Relaxed structures: NbSi7C8

One point defect at a time was put into NbSi7C8: Si vacancy (site 3 of 3); Nb vacancy. The perfect cell has 64 atoms. Its lattice was held, and the atoms relaxed.

NbSi7C8 (P-4m2), relaxed in r2SCAN+D3(BJ)-ATM+SOC:
{"group": "P-4m2", "cell": {"a": 6.235, "c": 4.43}, "sites": [["C", "4j", 0, 0.2661, 0.7718], ["C", "4k", 0.253, 0.5, 0.2549], ["Nb", "1d", 0, 0, 0.5], ["Si", "1c", 0.5, 0.5, 0.5], ["Si", "2g", 0, 0.5, 0.4983], ["Si", "4h", 0.2548, 0.2548, 0]]}

A neutral Si vacancy (site 3 of 3) in NbSi7C8 (P-4m2), 64-atom cell, relaxed in r2SCAN:
{"group": "I-4m2", "cell": {"a": 12.507, "c": 8.886}, "sites": [["C", "8i", 0, 0.1227, 0.3715], ["C", "8i", 0, 0.1234, 0.8736], ["C", "8i", 0, 0.3658, 0.3828], ["C", "8i", 0, 0.3764, 0.8728], ["C", "16j", 0.1172, 0.2504, 0.1146], ["C", "16j", 0.1187, 0.2481, 0.6192], ["Nb", "8h", 0.2491, 0.2509, 0.25], ["Si", "2d", 0, 0.5, 0.75], ["Si", "4e", 0, 0, 0.2505], ["Si", "8g", 0.1216, 0.1216, 0.5], ["Si", "8g", 0.1227, 0.1227, 0], ["Si", "8i", 0, 0.2498, 0.7523], ["Si", "8i", 0, 0.2532, 0.2542], ["Si", "16j", 0.119, 0.3785, 0.4967]]}

A neutral Si vacancy (site 3 of 3) in NbSi7C8 (P-4m2), 64-atom cell, relaxed in PBEsol:
{"group": "I-4m2", "cell": {"a": 12.484, "c": 8.877}, "sites": [["C", "8i", 0, 0.1229, 0.8716], ["C", "8i", 0, 0.1234, 0.3737], ["C", "8i", 0, 0.3669, 0.8819], ["C", "8i", 0, 0.3763, 0.3728], ["C", "16j", 0.1173, 0.2503, 0.6148], ["C", "16j", 0.1188, 0.2484, 0.1191], ["Nb", "8h", 0.2491, 0.2509, 0.75], ["Si", "2c", 0, 0.5, 0.25], ["Si", "4e", 0, 0, 0.2496], ["Si", "8g", 0.1218, 0.1218, 0], ["Si", "8g", 0.1228, 0.1228, 0.5], ["Si", "8i", 0, 0.2498, 0.2527], ["Si", "8i", 0, 0.2529, 0.7543], ["Si", "16j", 0.1195, 0.3786, 0.9969]]}

A neutral Si vacancy (site 3 of 3) in NbSi7C8 (P-4m2), 64-atom cell, relaxed in r2SCAN+D3(BJ)-ATM+SOC:
{"group": "I-4m2", "cell": {"a": 12.469, "c": 8.861}, "sites": [["C", "8i", 0, 0.1228, 0.3715], ["C", "8i", 0, 0.1234, 0.8736], ["C", "8i", 0, 0.3663, 0.3822], ["C", "8i", 0, 0.3764, 0.8728], ["C", "16j", 0.1171, 0.2504, 0.1144], ["C", "16j", 0.1186, 0.2482, 0.619], ["Nb", "8h", 0.2491, 0.2509, 0.25], ["Si", "2d", 0, 0.5, 0.75], ["Si", "4e", 0, 0, 0.2505], ["Si", "8g", 0.1216, 0.1216, 0.5], ["Si", "8g", 0.1227, 0.1227, 0], ["Si", "8i", 0, 0.2498, 0.7523], ["Si", "8i", 0, 0.2533, 0.2542], ["Si", "16j", 0.119, 0.3786, 0.4966]]}

A neutral Nb vacancy in NbSi7C8 (P-4m2), 64-atom cell, relaxed in r2SCAN:
{"group": "I-4m2", "cell": {"a": 12.507, "c": 8.886}, "sites": [["C", "8i", 0, 0.1316, 0.134], ["C", "8i", 0, 0.1356, 0.6372], ["C", "8i", 0, 0.3665, 0.1349], ["C", "8i", 0, 0.3691, 0.6333], ["C", "16j", 0.1261, 0.2492, 0.3766], ["C", "16j", 0.1268, 0.2499, 0.8776], ["Nb", "2a", 0, 0, 0], ["Nb", "4f", 0, 0.5, 0.0016], ["Si", "8g", 0.2494, 0.2494, 0.5], ["Si", "8h", 0.1278, 0.3722, 0.75], ["Si", "8h", 0.129, 0.371, 0.25], ["Si", "8i", 0, 0.2429, 0.4997], ["Si", "8i", 0, 0.249, 0.9983], ["Si", "16j", 0.1232, 0.1268, 0.7448]]}

A neutral Nb vacancy in NbSi7C8 (P-4m2), 64-atom cell, relaxed in PBEsol:
{"group": "I-4m2", "cell": {"a": 12.484, "c": 8.877}, "sites": [["C", "8i", 0, 0.1315, 0.1338], ["C", "8i", 0, 0.1347, 0.6362], ["C", "8i", 0, 0.3665, 0.1344], ["C", "8i", 0, 0.3691, 0.6329], ["C", "16j", 0.126, 0.2492, 0.3764], ["C", "16j", 0.1269, 0.2498, 0.8773], ["Nb", "2a", 0, 0, 0], ["Nb", "4f", 0, 0.5, 0.0017], ["Si", "8g", 0.2494, 0.2494, 0.5], ["Si", "8h", 0.1277, 0.3723, 0.75], ["Si", "8h", 0.1288, 0.3712, 0.25], ["Si", "8i", 0, 0.2432, 0.499], ["Si", "8i", 0, 0.2489, 0.9974], ["Si", "16j", 0.1233, 0.1267, 0.7451]]}

A neutral Nb vacancy in NbSi7C8 (P-4m2), 64-atom cell, relaxed in r2SCAN+D3(BJ)-ATM+SOC:
{"group": "I-4m2", "cell": {"a": 12.469, "c": 8.861}, "sites": [["C", "8i", 0, 0.1318, 0.1341], ["C", "8i", 0, 0.1349, 0.6367], ["C", "8i", 0, 0.3665, 0.1349], ["C", "8i", 0, 0.3689, 0.6334], ["C", "16j", 0.1261, 0.2492, 0.3767], ["C", "16j", 0.1268, 0.2499, 0.8775], ["Nb", "2a", 0, 0, 0], ["Nb", "4f", 0, 0.5, 0.0015], ["Si", "8g", 0.2495, 0.2495, 0.5], ["Si", "8h", 0.1278, 0.3722, 0.75], ["Si", "8h", 0.129, 0.371, 0.25], ["Si", "8i", 0, 0.2428, 0.4997], ["Si", "8i", 0, 0.249, 0.9981], ["Si", "16j", 0.1232, 0.1267, 0.7447]]}
